Relaxed structures: Be3Hg2ZnS6

In Be3Hg2ZnS6, every S atom was replaced by Se or Te. Each began in the structure of Be3Hg2ZnS6, and the atoms and the lattice relaxed within its symmetry.

Be3Hg2ZnS6 (P3m1), relaxed in LC-ωPBE (VASP):
{"group": "P3m1", "cell": {"a": 3.656, "c": 18.791}, "sites": [["Be", "1b", "1/3", "2/3", 0.3566], ["Be", "1c", "2/3", "1/3", 0.5026], ["Be", "1c", "2/3", "1/3", 0.8162], ["Hg", "1b", "1/3", "2/3", 0.9943], ["Hg", "1c", "2/3", "1/3", 0.1922], ["S", "1b", "1/3", "2/3", 0.1231], ["S", "1b", "1/3", "2/3", 0.4671], ["S", "1b", "1/3", "2/3", 0.7817], ["S", "1c", "2/3", "1/3", 0.3216], ["S", "1c", "2/3", "1/3", 0.6126], ["S", "1c", "2/3", "1/3", 0.9257], ["Zn", "1b", "1/3", "2/3", 0.6603]]}

Be3Hg2ZnSe6 (P3m1), relaxed in PBEsol (our DFT code):
{"group": "P3m1", "cell": {"a": 3.869, "c": 19.804}, "sites": [["Be", "1b", "1/3", "2/3", 0.3551], ["Be", "1c", "2/3", "1/3", 0.5022], ["Be", "1c", "2/3", "1/3", 0.8158], ["Hg", "1b", "1/3", "2/3", 0.9944], ["Hg", "1c", "2/3", "1/3", 0.1913], ["Se", "1b", "1/3", "2/3", 0.1235], ["Se", "1b", "1/3", "2/3", 0.4673], ["Se", "1b", "1/3", "2/3", 0.7824], ["Se", "1c", "2/3", "1/3", 0.3214], ["Se", "1c", "2/3", "1/3", 0.6135], ["Se", "1c", "2/3", "1/3", 0.9269], ["Zn", "1b", "1/3", "2/3", 0.6603]]}

Be3Hg2ZnSe6 (P3m1), relaxed in MS0 (VASP):
{"group": "P3m1", "cell": {"a": 3.89, "c": 19.875}, "sites": [["Be", "1b", "1/3", "2/3", 0.3546], ["Be", "1c", "2/3", "1/3", 0.5023], ["Be", "1c", "2/3", "1/3", 0.8172], ["Hg", "1b", "1/3", "2/3", 0.9946], ["Hg", "1c", "2/3", "1/3", 0.1905], ["Se", "1b", "1/3", "2/3", 0.1233], ["Se", "1b", "1/3", "2/3", 0.4665], ["Se", "1b", "1/3", "2/3", 0.7828], ["Se", "1c", "2/3", "1/3", 0.3202], ["Se", "1c", "2/3", "1/3", 0.6133], ["Se", "1c", "2/3", "1/3", 0.9283], ["Zn", "1b", "1/3", "2/3", 0.6604]]}

Be3Hg2ZnSe6 (P3m1), relaxed in HSE06 (VASP):
{"group": "P3m1", "cell": {"a": 3.903, "c": 19.882}, "sites": [["Be", "1b", "1/3", "2/3", 0.3552], ["Be", "1c", "2/3", "1/3", 0.502], ["Be", "1c", "2/3", "1/3", 0.8169], ["Hg", "1b", "1/3", "2/3", 0.9938], ["Hg", "1c", "2/3", "1/3", 0.1905], ["Se", "1b", "1/3", "2/3", 0.1236], ["Se", "1b", "1/3", "2/3", 0.4669], ["Se", "1b", "1/3", "2/3", 0.7831], ["Se", "1c", "2/3", "1/3", 0.3211], ["Se", "1c", "2/3", "1/3", 0.613], ["Se", "1c", "2/3", "1/3", 0.9276], ["Zn", "1b", "1/3", "2/3", 0.6603]]}

Be3Hg2ZnSe6 (P3m1), relaxed in LC-ωPBE (VASP):
{"group": "P3m1", "cell": {"a": 3.85, "c": 19.67}, "sites": [["Be", "1b", "1/3", "2/3", 0.3541], ["Be", "1c", "2/3", "1/3", 0.5021], ["Be", "1c", "2/3", "1/3", 0.8175], ["Hg", "1b", "1/3", "2/3", 0.9946], ["Hg", "1c", "2/3", "1/3", 0.1897], ["Se", "1b", "1/3", "2/3", 0.1237], ["Se", "1b", "1/3", "2/3", 0.4665], ["Se", "1b", "1/3", "2/3", 0.783], ["Se", "1c", "2/3", "1/3", 0.3192], ["Se", "1c", "2/3", "1/3", 0.6139], ["Se", "1c", "2/3", "1/3", 0.9289], ["Zn", "1b", "1/3", "2/3", 0.6608]]}

Be3Hg2ZnTe6 (P3m1), relaxed in r2SCAN (our DFT code):
{"group": "P3m1", "cell": {"a": 4.234, "c": 21.391}, "sites": [["Be", "1b", "1/3", "2/3", 0.3505], ["Be", "1c", "2/3", "1/3", 0.5021], ["Be", "1c", "2/3", "1/3", 0.8195], ["Hg", "1b", "1/3", "2/3", 0.9951], ["Hg", "1c", "2/3", "1/3", 0.186], ["Te", "1b", "1/3", "2/3", 0.124], ["Te", "1b", "1/3", "2/3", 0.4657], ["Te", "1b", "1/3", "2/3", 0.7846], ["Te", "1c", "2/3", "1/3", 0.3156], ["Te", "1c", "2/3", "1/3", 0.6161], ["Te", "1c", "2/3", "1/3", 0.9333], ["Zn", "1b", "1/3", "2/3", 0.6616]]}

Be3Hg2ZnTe6 (P3m1), relaxed in PBEsol (our DFT code):
{"group": "P3m1", "cell": {"a": 4.195, "c": 21.181}, "sites": [["Be", "1b", "1/3", "2/3", 0.3503], ["Be", "1c", "2/3", "1/3", 0.5014], ["Be", "1c", "2/3", "1/3", 0.819], ["Hg", "1b", "1/3", "2/3", 0.9952], ["Hg", "1c", "2/3", "1/3", 0.1863], ["Te", "1b", "1/3", "2/3", 0.1243], ["Te", "1b", "1/3", "2/3", 0.4658], ["Te", "1b", "1/3", "2/3", 0.7849], ["Te", "1c", "2/3", "1/3", 0.3161], ["Te", "1c", "2/3", "1/3", 0.6159], ["Te", "1c", "2/3", "1/3", 0.9333], ["Zn", "1b", "1/3", "2/3", 0.6616]]}

Be3Hg2ZnTe6 (P3m1), relaxed in MS0 (VASP):
{"group": "P3m1", "cell": {"a": 4.215, "c": 21.195}, "sites": [["Be", "1b", "1/3", "2/3", 0.3486], ["Be", "1c", "2/3", "1/3", 0.5013], ["Be", "1c", "2/3", "1/3", 0.8212], ["Hg", "1b", "1/3", "2/3", 0.9953], ["Hg", "1c", "2/3", "1/3", 0.1839], ["Te", "1b", "1/3", "2/3", 0.1241], ["Te", "1b", "1/3", "2/3", 0.4647], ["Te", "1b", "1/3", "2/3", 0.7863], ["Te", "1c", "2/3", "1/3", 0.3134], ["Te", "1c", "2/3", "1/3", 0.6165], ["Te", "1c", "2/3", "1/3", 0.9361], ["Zn", "1b", "1/3", "2/3", 0.6626]]}

Be3Hg2ZnTe6 (P3m1), relaxed in HSE06 (VASP):
{"group": "P3m1", "cell": {"a": 4.232, "c": 21.318}, "sites": [["Be", "1b", "1/3", "2/3", 0.3504], ["Be", "1c", "2/3", "1/3", 0.5011], ["Be", "1c", "2/3", "1/3", 0.82], ["Hg", "1b", "1/3", "2/3", 0.995], ["Hg", "1c", "2/3", "1/3", 0.1856], ["Te", "1b", "1/3", "2/3", 0.1244], ["Te", "1b", "1/3", "2/3", 0.4654], ["Te", "1b", "1/3", "2/3", 0.7856], ["Te", "1c", "2/3", "1/3", 0.3157], ["Te", "1c", "2/3", "1/3", 0.6153], ["Te", "1c", "2/3", "1/3", 0.9339], ["Zn", "1b", "1/3", "2/3", 0.6616]]}

Be3Hg2ZnSe6 (P3m1), held on the lattice of Be3Hg2ZnS6, relaxed in r2SCAN (our DFT code):
{"group": "P3m1", "cell": {"a": 3.692, "c": 19.022}, "sites": [["Be", "1b", "1/3", "2/3", 0.356], ["Be", "1c", "2/3", "1/3", 0.5015], ["Be", "1c", "2/3", "1/3", 0.8127], ["Hg", "1b", "1/3", "2/3", 0.9952], ["Hg", "1c", "2/3", "1/3", 0.1954], ["Se", "1b", "1/3", "2/3", 0.123], ["Se", "1b", "1/3", "2/3", 0.4682], ["Se", "1b", "1/3", "2/3", 0.7817], ["Se", "1c", "2/3", "1/3", 0.3245], ["Se", "1c", "2/3", "1/3", 0.6123], ["Se", "1c", "2/3", "1/3", 0.923], ["Zn", "1b", "1/3", "2/3", 0.6605]]}

Be3Hg2ZnSe6 (P3m1), held on the lattice of Be3Hg2ZnS6, relaxed in PBEsol (our DFT code):
{"group": "P3m1", "cell": {"a": 3.665, "c": 18.869}, "sites": [["Be", "1b", "1/3", "2/3", 0.3557], ["Be", "1c", "2/3", "1/3", 0.5006], ["Be", "1c", "2/3", "1/3", 0.812], ["Hg", "1b", "1/3", "2/3", 0.9952], ["Hg", "1c", "2/3", "1/3", 0.1959], ["Se", "1b", "1/3", "2/3", 0.1233], ["Se", "1b", "1/3", "2/3", 0.4684], ["Se", "1b", "1/3", "2/3", 0.7822], ["Se", "1c", "2/3", "1/3", 0.3252], ["Se", "1c", "2/3", "1/3", 0.6119], ["Se", "1c", "2/3", "1/3", 0.9228], ["Zn", "1b", "1/3", "2/3", 0.6606]]}

Be3Hg2ZnSe6 (P3m1), held on the lattice of Be3Hg2ZnS6, relaxed in MS0 (VASP):
{"group": "P3m1", "cell": {"a": 3.689, "c": 18.995}, "sites": [["Be", "1b", "1/3", "2/3", 0.355], ["Be", "1c", "2/3", "1/3", 0.5013], ["Be", "1c", "2/3", "1/3", 0.8136], ["Hg", "1b", "1/3", "2/3", 0.9953], ["Hg", "1c", "2/3", "1/3", 0.1944], ["Se", "1b", "1/3", "2/3", 0.1229], ["Se", "1b", "1/3", "2/3", 0.4675], ["Se", "1b", "1/3", "2/3", 0.7825], ["Se", "1c", "2/3", "1/3", 0.3233], ["Se", "1c", "2/3", "1/3", 0.6126], ["Se", "1c", "2/3", "1/3", 0.9243], ["Zn", "1b", "1/3", "2/3", 0.6612]]}

Be3Hg2ZnSe6 (P3m1), held on the lattice of Be3Hg2ZnS6, relaxed in HSE06 (VASP):
{"group": "P3m1", "cell": {"a": 3.701, "c": 18.958}, "sites": [["Be", "1b", "1/3", "2/3", 0.3558], ["Be", "1c", "2/3", "1/3", 0.5006], ["Be", "1c", "2/3", "1/3", 0.813], ["Hg", "1b", "1/3", "2/3", 0.9948], ["Hg", "1c", "2/3", "1/3", 0.1949], ["Se", "1b", "1/3", "2/3", 0.1235], ["Se", "1b", "1/3", "2/3", 0.4681], ["Se", "1b", "1/3", "2/3", 0.7827], ["Se", "1c", "2/3", "1/3", 0.3247], ["Se", "1c", "2/3", "1/3", 0.6117], ["Se", "1c", "2/3", "1/3", 0.9236], ["Zn", "1b", "1/3", "2/3", 0.6605]]}

Be3Hg2ZnSe6 (P3m1), held on the lattice of Be3Hg2ZnS6, relaxed in LC-ωPBE (VASP):
{"group": "P3m1", "cell": {"a": 3.652, "c": 18.793}, "sites": [["Be", "1b", "1/3", "2/3", 0.3552], ["Be", "1c", "2/3", "1/3", 0.5008], ["Be", "1c", "2/3", "1/3", 0.8136], ["Hg", "1b", "1/3", "2/3", 0.9954], ["Hg", "1c", "2/3", "1/3", 0.1944], ["Se", "1b", "1/3", "2/3", 0.1235], ["Se", "1b", "1/3", "2/3", 0.4677], ["Se", "1b", "1/3", "2/3", 0.7824], ["Se", "1c", "2/3", "1/3", 0.3233], ["Se", "1c", "2/3", "1/3", 0.6122], ["Se", "1c", "2/3", "1/3", 0.9246], ["Zn", "1b", "1/3", "2/3", 0.6608]]}
